Relaxed structures: In2Ga3PAs4

Films of In2Ga3PAs4 with (100) faces were cut to different thicknesses. Each has the bulk's composition, and bare surfaces. Indices refer to the conventional cell of the ordered crystal (I-4m2). The in-plane lattice was held at the bulk's, and all atoms relaxed.

The (100) surface of In2Ga3PAs4 (I-4m2), 4.1 Å film, relaxed in PBEsol (VASP):
20
Lattice="4.0926 0 0 0 28.9999 0 0 0 15.0463" pbc="T T F"
As 0 10.206 6.007
As 0 3.925 6.285
As 0 15.6 6.299
As 0 27.277 6.278
P 0 21.651 6.372
In 2.046 9.058 7.09
Ga 2.046 2.975 7.257
Ga 2.046 14.645 7.268
In 2.046 20.532 7.278
Ga 2.046 26.381 7.321
Ga 0 11.881 7.725
Ga 0 0.145 7.778
In 0 6.032 7.768
Ga 0 17.475 7.79
In 0 23.558 7.957
As 2.046 1.1 8.748
P 2.046 7.151 8.674
As 2.046 12.777 8.769
As 2.046 18.425 8.761
As 2.046 24.706 9.039

The (100) surface of In2Ga3PAs4 (I-4m2), 6.1 Å film, relaxed in PBEsol (VASP):
30
Lattice="4.0926 0 0 0 28.9999 0 0 0 17.0926" pbc="T T F"
As 0 4.191 6.191
P 0 21.778 6.24
As 0 10.38 6.258
As 0 15.905 6.306
As 0 27.661 6.305
In 2.046 20.455 6.813
Ga 2.046 3.028 6.884
In 2.046 8.93 6.854
Ga 2.046 14.697 6.916
Ga 2.046 26.45 6.911
As 2.046 1.216 8.546
In 0 5.479 8.546
P 2.046 7.027 8.546
Ga 0 11.401 8.546
As 2.046 12.857 8.546
Ga 0 17.013 8.546
As 2.046 18.457 8.546
In 0 22.96 8.546
As 2.046 24.623 8.546
Ga 0 28.766 8.546
Ga 2.046 3.028 10.208
In 2.046 8.93 10.238
Ga 2.046 14.697 10.176
Ga 2.046 26.45 10.182
In 2.046 20.455 10.28
As 0 10.38 10.834
As 0 15.905 10.787
As 0 27.661 10.788
As 0 4.191 10.901
P 0 21.778 10.852

The (100) surface of In2Ga3PAs4 (I-4m2), 8.2 Å film, relaxed in PBEsol (VASP):
40
Lattice="4.0926 0 0 0 28.9999 0 0 0 19.1389" pbc="T T F"
As 0 4.141 6.175
As 0 10.381 6.242
P 0 21.788 6.166
As 0 15.906 6.274
As 0 27.654 6.332
In 2.046 20.526 6.872
Ga 2.046 3.051 6.99
In 2.046 9.025 7.042
Ga 2.046 14.768 7.008
Ga 2.046 26.507 7.054
In 0 5.581 8.4
Ga 0 11.555 8.404
Ga 0 17.147 8.403
In 0 23.066 8.367
As 2.046 18.541 8.545
Ga 0 28.872 8.478
As 2.046 1.274 8.649
P 2.046 7.084 8.625
As 2.046 12.952 8.609
As 2.046 24.678 8.645
As 0 10.178 10.494
As 0 15.774 10.49
P 0 21.584 10.514
As 0 27.452 10.53
As 0 4.041 10.594
Ga 2.046 2.647 10.736
Ga 2.046 14.372 10.661
In 2.046 20.081 10.739
Ga 2.046 26.055 10.735
In 2.046 8.566 10.771
Ga 0 0.268 12.131
Ga 0 12.007 12.085
Ga 0 17.551 12.149
In 0 23.525 12.097
In 0 6.027 12.267
As 2.046 13.155 12.807
As 2.046 1.406 12.865
As 2.046 24.881 12.897
P 2.046 7.288 12.973
As 2.046 18.641 12.964
